Relaxed structures: HfTiSi2

Films of HfTiSi2 with (010) faces were cut to different thicknesses. Each has the bulk's composition, and bare surfaces. Indices refer to the conventional cell of the ordered crystal (P21/m). The in-plane lattice was held at the bulk's, and all atoms relaxed.

The (010) surface of HfTiSi2 (P21/m), 3.7 Å film, relaxed in PBE (GPAW):
8
Lattice="6.7604 0.0003 0 -0.0853 5.148 0 0 0 14.8553" pbc="T T F"
Si 3.074 0.502 6.353
Si 6.562 2.042 6.352
Hf 5.475 4.539 6.579
Ti 2.147 3.178 6.839
Ti 4.528 1.971 8.017
Hf 1.2 0.609 8.277
Si 0.113 3.106 8.504
Si 3.601 4.646 8.503

The (010) surface of HfTiSi2 (P21/m), 5.6 Å film, relaxed in PBE (GPAW):
12
Lattice="6.7604 0.0003 0 -0.0853 5.148 0 0 0 16.7107" pbc="T T F"
Si 3.099 0.58 6.381
Si 6.465 2.018 6.368
Hf 5.483 4.568 6.594
Ti 2.137 3.14 6.737
Hf 1.185 0.639 8.355
Ti 4.518 1.98 8.355
Si 0.203 3.262 8.355
Si 3.564 4.445 8.355
Ti 2.137 3.14 9.973
Hf 5.483 4.568 10.116
Si 3.099 0.58 10.329
Si 6.465 2.018 10.343

The (010) surface of HfTiSi2 (P21/m), 7.4 Å film, relaxed in PBE (GPAW):
16
Lattice="6.7604 0.0003 0 -0.0853 5.148 0 0 0 18.566" pbc="T T F"
Si 3.137 0.529 6.405
Si 6.498 2.032 6.393
Hf 5.508 4.556 6.621
Ti 2.176 3.124 6.731
Hf 1.203 0.649 8.305
Ti 4.559 1.939 8.288
Si 0.267 3.276 8.371
Si 3.57 4.386 8.384
Si 3.105 0.762 10.182
Si 6.408 1.872 10.195
Ti 2.116 3.21 10.278
Hf 5.472 4.499 10.261
Ti 4.499 2.024 11.835
Hf 1.167 0.593 11.945
Si 0.177 3.117 12.173
Si 3.538 4.619 12.161
